Relaxed structures: Ag5CuGaSn

A uniaxial stress strained Ag5CuGaSn along [100]. Positive strain is tensile. Indices refer to the conventional cell of the ordered crystal (Pmm2). The atoms and the rest of the lattice relaxed, so that the only stress is the imposed one.

Ag5CuGaSn (Pmm2), -0.75% uniaxial strain along [100], relaxed in PBE (VASP):
{"group": "Pmm2", "cell": {"a": 4.643, "b": 5.976, "c": 5.099}, "sites": [["Ag", "1b", 0, 0.5, 0.3204], ["Ag", "2g", 0, 0.236, 0.8304], ["Ag", "2h", 0.5, 0.2351, 0.1702], ["Cu", "1c", 0.5, 0, 0.6546], ["Ga", "1a", 0, 0, 0.3491], ["Sn", "1d", 0.5, 0.5, 0.6749]]}

Ag5CuGaSn (Pmm2), +0.75% uniaxial strain along [100], relaxed in PBE (VASP):
{"group": "Pmm2", "cell": {"a": 4.713, "b": 5.936, "c": 5.078}, "sites": [["Ag", "1b", 0, 0.5, 0.3215], ["Ag", "2g", 0, 0.2371, 0.8314], ["Ag", "2h", 0.5, 0.2364, 0.1689], ["Cu", "1c", 0.5, 0, 0.6565], ["Ga", "1a", 0, 0, 0.3482], ["Sn", "1d", 0.5, 0.5, 0.6732]]}

Ag5CuGaSn (Pmm2), +1.5% uniaxial strain along [100], relaxed in PBE (VASP):
{"group": "Pmm2", "cell": {"a": 4.748, "b": 5.923, "c": 5.063}, "sites": [["Ag", "1b", 0, 0.5, 0.3219], ["Ag", "2g", 0, 0.2374, 0.8316], ["Ag", "2h", 0.5, 0.2368, 0.1686], ["Cu", "1c", 0.5, 0, 0.6578], ["Ga", "1a", 0, 0, 0.3472], ["Sn", "1d", 0.5, 0.5, 0.6727]]}

Ag5CuGaSn (Pmm2), +1.5% uniaxial strain along [100], other dimensions held, relaxed in PBE (VASP):
{"group": "Pmm2", "cell": {"a": 4.748, "b": 5.957, "c": 5.087}, "sites": [["Ag", "1b", 0, 0.5, 0.3214], ["Ag", "2g", 0, 0.237, 0.8315], ["Ag", "2h", 0.5, 0.2363, 0.1687], ["Cu", "1c", 0.5, 0, 0.6573], ["Ga", "1a", 0, 0, 0.3479], ["Sn", "1d", 0.5, 0.5, 0.6729]]}
